Relaxed structures: CaZn3Se4

Films of CaZn3Se4 with (010) faces were cut to different thicknesses. Each has the bulk's composition, and bare surfaces. Indices refer to the conventional cell of the ordered crystal (Amm2). The in-plane lattice was held at the bulk's, and all atoms relaxed.

The (010) surface of CaZn3Se4 (Amm2), 5.1 Å film, relaxed in PBE (VASP):
8
Lattice="10.4726 0 0 0 4.1867 0 0 0 16.9518" pbc="T T F"
Se 4.839 2.093 6.399
Zn 0.225 0 7.009
Se 2.134 0 8.476
Se 8.766 0 8.476
Zn 3.682 2.093 8.476
Ca 6.707 2.093 8.476
Zn 0.225 0 9.943
Se 4.839 2.093 10.553

The (010) surface of CaZn3Se4 (Amm2), 10.1 Å film, relaxed in PBE (VASP):
16
Lattice="10.4726 0 0 0 4.1867 0 0 0 22.004" pbc="T T F"
Se 4.666 2.093 6.353
Zn 0.413 0 7.326
Ca 6.81 2.093 8.057
Se 8.759 0 8.318
Zn 3.533 2.093 8.405
Se 2.146 0 8.905
Zn 10.435 0 10.303
Se 5.128 2.093 10.418
Se 10.364 2.093 11.586
Zn 5.199 0 11.701
Se 7.382 0 13.099
Zn 8.769 2.093 13.599
Se 3.522 0 13.686
Ca 1.573 2.093 13.947
Zn 5.65 0 14.678
Se 9.903 2.093 15.651

The (010) surface of CaZn3Se4 (Amm2), 15.2 Å film, relaxed in PBE (VASP):
24
Lattice="10.4726 0 0 0 4.1867 0 0 0 27.0562" pbc="T T F"
Se 4.51 2.093 6.527
Zn 0.707 0 7.462
Se 8.889 0 8.049
Ca 6.857 2.093 7.972
Zn 3.621 2.093 8.705
Se 2.183 0 9.278
Zn 10.223 0 10.261
Se 5.415 2.093 10.478
Se 10.009 2.093 11.557
Zn 5.3 0 11.804
Se 3.484 0 13.528
Se 7.138 0 13.528
Ca 1.666 2.093 13.528
Zn 8.423 2.093 13.528
Zn 5.3 0 15.252
Se 10.009 2.093 15.499
Se 5.415 2.093 16.579
Zn 10.223 0 16.795
Se 2.183 0 17.778
Zn 3.621 2.093 18.352
Se 8.889 0 19.007
Ca 6.857 2.093 19.084
Zn 0.707 0 19.595
Se 4.51 2.093 20.529
